Relaxed structures: NaLi2F3

Biaxial strain was applied to NaLi2F3 in the (010) plane. Positive strain is tensile. Indices refer to the conventional cell of the ordered crystal (P2/m). On the cubic axes of the simpler crystal in which Li and Na aren't told apart, (010) is of the type {110}. The atoms and the rest of the lattice relaxed, so that the only stress is the imposed one.

NaLi2F3 (P2/m), -1% biaxial strain in the (010) plane, relaxed in PBEsol (VASP):
{"group": "P2/m", "cell": {"a": 5.165, "b": 3.02, "c": 7.306, "beta": 90.12}, "sites": [["F", "1a", 0, 0, 0], ["F", "1e", 0.5, 0.5, 0], ["F", "2m", 0.3168, 0, 0.6574], ["F", "2n", 0.1536, 0.5, 0.3506], ["Li", "1c", 0, 0, 0.5], ["Li", "1h", 0.5, 0.5, 0.5], ["Li", "2n", 0.1607, 0.5, 0.8249], ["Na", "2m", 0.3335, 0, 0.1752]]}

NaLi2F3 (P2/m), -0.5% biaxial strain in the (010) plane, relaxed in PBEsol (VASP):
{"group": "P2/m", "cell": {"a": 5.191, "b": 3.01, "c": 7.343, "beta": 90.12}, "sites": [["F", "1a", 0, 0, 0], ["F", "1e", 0.5, 0.5, 0], ["F", "2m", 0.3178, 0, 0.6575], ["F", "2n", 0.1528, 0.5, 0.3506], ["Li", "1c", 0, 0, 0.5], ["Li", "1h", 0.5, 0.5, 0.5], ["Li", "2n", 0.1611, 0.5, 0.8248], ["Na", "2m", 0.333, 0, 0.175]]}

NaLi2F3 (P2/m), +0.5% biaxial strain in the (010) plane, relaxed in PBEsol (VASP):
{"group": "P2/m", "cell": {"a": 5.244, "b": 2.99, "c": 7.416, "beta": 90.12}, "sites": [["F", "1a", 0, 0, 0], ["F", "1e", 0.5, 0.5, 0], ["F", "2m", 0.3199, 0, 0.6579], ["F", "2n", 0.1513, 0.5, 0.3507], ["Li", "1c", 0, 0, 0.5], ["Li", "1h", 0.5, 0.5, 0.5], ["Li", "2n", 0.1621, 0.5, 0.8244], ["Na", "2m", 0.3318, 0, 0.1747]]}

NaLi2F3 (P2/m), +1% biaxial strain in the (010) plane, relaxed in PBEsol (VASP):
{"group": "P2/m", "cell": {"a": 5.27, "b": 2.981, "c": 7.453, "beta": 90.12}, "sites": [["F", "1a", 0, 0, 0], ["F", "1e", 0.5, 0.5, 0], ["F", "2m", 0.3211, 0, 0.658], ["F", "2n", 0.1503, 0.5, 0.3506], ["Li", "1c", 0, 0, 0.5], ["Li", "1h", 0.5, 0.5, 0.5], ["Li", "2n", 0.1626, 0.5, 0.8242], ["Na", "2m", 0.3312, 0, 0.1745]]}

NaLi2F3 (P2/m), +1% biaxial strain in the (010) plane, other dimensions held, relaxed in PBEsol (VASP):
{"group": "P2/m", "cell": {"a": 5.27, "b": 3.0, "c": 7.453, "beta": 90.12}, "sites": [["F", "1a", 0, 0, 0], ["F", "1e", 0.5, 0.5, 0], ["F", "2m", 0.3205, 0, 0.6578], ["F", "2n", 0.1507, 0.5, 0.3503], ["Li", "1c", 0, 0, 0.5], ["Li", "1h", 0.5, 0.5, 0.5], ["Li", "2n", 0.162, 0.5, 0.8241], ["Na", "2m", 0.3317, 0, 0.1743]]}
